Relaxed structures: TeO2

In TeO2, one Te atom in 8 was replaced by P, Ti or Pd. All runs used one cell of 24 atoms, in which the atoms and the lattice relaxed.

Ti substituting for Te in TeO2 (P212121), 1 in 8, relaxed in r2SCAN (our DFT code):
24
Lattice="-4.6616 5.1571 0.0386 -4.3464 -4.8884 0.1909 4.2798 -0.2628 8.6389" pbc="T T T"
O -3.345 3.209 0.235
O -3.192 -1.533 0.581
Te -4.96 -2.146 0.945
Te -4.984 2.894 1.089
O -3.904 1.344 2.026
O -3.892 -3.313 2.274
O -5.432 -1.016 2.355
O -0.091 -1.26 2.627
Ti 0.059 0.466 3.375
Te -4.22 0.233 3.504
O -1.6 0.848 3.906
O -5.985 0.74 4.052
O -3.823 1.798 4.849
O 0.858 1.164 4.923
Te -1.779 -2.941 5.35
Te -2.06 2.316 5.31
O -3.15 -1.35 6.31
O 1.489 -1.531 6.481
O -1.737 1.174 6.748
O -1.36 -3.896 6.883
Te -2.879 -0.284 7.792
Te 1.663 -0.349 7.907
O -1.13 -0.853 8.254
O 3.378 -0.797 8.606

Ti substituting for Te in TeO2 (P212121), 1 in 8, relaxed in PBEsol (our DFT code) (doubtful: it relaxed to a cell whose proportions differ from the given one's by over 8%):
24
Lattice="-4.2569 5.2322 0.0478 -4.07 -5.0502 0.1691 3.9589 -0.2028 8.2994" pbc="T T T"
O -3.05 3.221 0.145
O -2.96 -1.658 0.551
Te -4.757 -2.338 0.904
Te -4.712 2.945 1.043
O -3.612 1.205 1.834
O -3.476 -3.645 2.066
O -5.121 -1.279 2.415
O -0.038 -1.337 2.59
Ti 0.428 0.376 3.266
Te -3.837 0.17 3.389
O -1.346 0.712 3.794
O -5.684 0.748 3.914
O -3.511 1.755 4.655
O 0.702 1.508 4.84
Te -1.647 2.26 5.049
Te -1.562 -2.871 5.189
O -3.084 -1.111 5.932
O 1.288 -1.375 6.002
O -1.209 -3.822 6.744
O -1.528 1.317 6.674
Te 1.313 -0.335 7.542
Te -2.82 -0.206 7.522
O -1.051 -0.947 7.877
O 3.116 -0.776 8.212

Ti substituting for Te in TeO2 (P212121), 1 in 8, relaxed in HSE06 (VASP):
24
Lattice="-4.7828 5.1538 0.0315 -4.4084 -4.8397 0.2223 4.3514 -0.3126 8.9602" pbc="T T T"
O -3.411 3.268 0.321
O -3.246 -1.423 0.664
Te -5.004 -2.004 1.026
Te -5.049 2.962 1.143
O -4.014 1.534 2.217
O -5.486 -0.79 2.341
O -4.055 -3.098 2.459
O -0.149 -1.108 2.629
Ti -0.046 0.559 3.458
Te -4.328 0.338 3.609
O -1.675 0.933 4.053
O -6.068 0.756 4.214
O 0.894 1.015 4.992
O -3.919 1.834 5.019
Te -1.843 -3.042 5.584
Te -2.173 2.249 5.561
O -3.155 -1.636 6.707
O -1.861 0.928 6.825
O 1.567 -1.779 6.935
O -1.433 -4.098 7.04
Te -2.901 -0.397 8.045
Te 1.764 -0.44 8.196
O -1.16 -0.858 8.578
O 3.454 -0.837 8.921
